Tetragonal VNbWRu3 from first principles

This crystal was derived from TaNbWRu3 (P4mm; itself made from NbRu by substitution) by replacing Ta by V.

How was it computed?
VASP relaxed the cell in r2SCAN, with PBE PAW potentials (V_sv, Nb_sv, Ru_pv, W_sv), a 500 eV cutoff, Gaussian smearing of 0.1 eV. That geometry also served for revTPSS (VASP). A copy was also relaxed with PBEsol (VASP) and the machine-learned potential PET-MAD-S 1.6.

Computing times, on virtual CPUs of a shared Intel Xeon server
Method | k-points | One run
r2SCAN (VASP) | 13×13×4 | not given
r2SCAN (GPAW) | 13×13×4 | 1.8 min on 8 CPUs
PBEsol (VASP) | 13×13×4 | not given
revTPSS (VASP) | 13×13×4 | not given
TM (VASP) | 13×13×4 | not given
PET-MAD-S 1.6 | n/a | under 1 s on 1 CPU
PBEsol+DMFT (w2dynamics) | 14×14×4 | not given
One run is the wall time to compute the 6-atom cell from scratch, at fixed geometry with those k-points, plus any analysis of its bands, orbitals and charges, which differs between methods. DMFT's k-points and times are for primitive cells, which can have fewer atoms, and one run covers its bands and all the iterations of its loop.

The density of states is a broadened average over interpolated bands, and can be 20% or more from the value at the Fermi level itself.

Where are the atoms?
The crystal is tetragonal (P4mm). Its primitive cell in fractional coordinates:
a, b, c = 2.917, 2.917, 10.379 Å; α, β, γ = 90°, 90°, 90°
Nb 0 0 0.3252
Ru 0.5 0.5 0.1346
Ru 0.5 0.5 0.5149
Ru 0.5 0.5 0.8517
V 0 0 0.9985
W 0 0 0.6751

What does the calculation predict?
Property | r2SCAN | PBEsol | PET-MAD-S 1.6 | revTPSS
Formation energy (eV/atom) | −0.149 | −0.108 | −0.160 | n/a
Volume per atom (Å³) | 14.72 | 14.42 | 14.73 | n/a
Bulk modulus (GPa) | n/a | n/a | 218 | n/a
Density of states at E_F (states/eV per atom) | 0.86 | 0.98 | n/a | 0.94

It has no band gap in r2SCAN. Dynamical mean-field theory (PBEsol+DMFT in w2dynamics; U = 3 eV and J = 0.48 eV on Nb d; U = 4.7 eV and J = 0.62 eV on Ru d; U = 4.9 eV and J = 0.64 eV on V d) describes the paramagnet at 600 K. Such results depend on U and J. The paramagnet is a Fermi liquid. It has a mass enhancement of 1.1 and no large unscreened d moment.

What is known of its stability?
At 0 K, PET-MAD-S 1.6 finds no imaginary vibration in a supercell of 24 atoms.